YCoIrGe2 (I-4m2)

This crystal was built from LaCoIrGe2 (I-4m2) by replacing La by Y.

Our DFT code relaxed the cell in PBEsol, with our DFT code's soft PAW datasets, plane waves to 420 eV, Gaussian smearing of 0.1 eV. A copy was also relaxed with the hybrid HISS (our DFT code), the machine-learned potential PET-OMat-S and r2SCAN (our DFT code).

Computing times, on virtual CPUs of a shared AMD EPYC server
Method | k-points | One run
PBEsol (our DFT code) | 10×10×10 | 48 s on 1 CPU
r2SCAN (our DFT code) | 10×10×10 | 61 s on 1 CPU
r2SCAN-L (VASP) | 10×10×10 | not given
HISS (our DFT code) | 8×8×8 | 1.8 min on 12 CPUs
PET-OMat-S | n/a | under 1 s on 1 CPU
One run is the wall time to compute the 5-atom cell from scratch, at fixed geometry with those k-points, plus any analysis of its bands, orbitals and charges, which differs between methods.

The properties listed below are for a state with no moment on Co. HISS tends to make a metal's bands too wide and its moments too large, so a GGA is often nearer to measurement. HISS is a doubly range-separated hybrid on PBE, with exact exchange only at middle range. The density of states is a broadened average over interpolated bands, and can be 20% or more from the value at the Fermi level itself.

The crystal is tetragonal (I-4m2). Its primitive cell in POSCAR format:
YCoIrGe2
1.0
0 -3.9972 0
-3.9972 0 0
1.9986 -1.9986 -5.115
Co Ge Y Ir
1 2 1 1
Direct
0.25 0.25 0.5
0.3776 0.6224 0.2447
0.6224 0.3776 0.7553
0 0 0
0.75 0.75 0.5

Formation energy (eV/atom): PBEsol gives −0.720, PET-OMat-S gives −0.676, r2SCAN gives −0.695
Volume per atom (Å³): PBEsol gives 16.35, HISS gives 16.37, PET-OMat-S gives 16.98, r2SCAN gives 16.63
Bulk modulus (GPa): PBEsol gives 154, PET-OMat-S gives 135, r2SCAN gives 152
Density of states at E_F (states/eV per atom): PBEsol gives 0.46, HISS gives 0.20, r2SCAN gives 0.38
Shear modulus (GPa): PBEsol gives 79, PET-OMat-S gives 68, r2SCAN gives 82
Debye temperature from elasticity (K): PBEsol gives 370, PET-OMat-S gives 346, r2SCAN gives 379
Highest phonon at Γ (cm⁻¹): PBEsol gives 288, PET-OMat-S gives 279, r2SCAN gives 282

It has no band gap in PBEsol, and the states at the Fermi level are mainly Co d and Y d. It has none in HISS either.

At 0 K, PBEsol finds no imaginary vibration at the zone centre.